Relaxed structures: TiH

In TiH, every Ti atom was replaced by Zr, Mo or Sn. Each began in the structure of TiH, and the atoms and the lattice relaxed within its symmetry.

ZrH (P42/mmc), relaxed in PBE (GPAW):
{"group": "P4_2/mmc", "cell": {"a": 3.223, "c": 5.011}, "sites": [["H", "2e", 0, 0, 0.25], ["Zr", "2c", 0, 0.5, 0]]}

MoH (P42/mmc), relaxed in PBE (GPAW):
{"group": "P4_2/mmc", "cell": {"a": 2.958, "c": 4.344}, "sites": [["H", "2e", 0, 0, 0.25], ["Mo", "2c", 0, 0.5, 0]]}

SnH (P42/mmc), unstable to distortion according to a learned potential, relaxed in PBE (GPAW):
{"group": "P4_2/mmc", "cell": {"a": 3.331, "c": 6.142}, "sites": [["H", "2e", 0, 0, 0.25], ["Sn", "2c", 0, 0.5, 0]]}

MoH (P42/mmc), held on the lattice of TiH, relaxed in PBE (GPAW):
{"group": "P4_2/mmc", "cell": {"a": 2.947, "c": 4.595}, "sites": [["H", "2e", 0, 0, 0.25], ["Mo", "2c", 0, 0.5, 0]]}
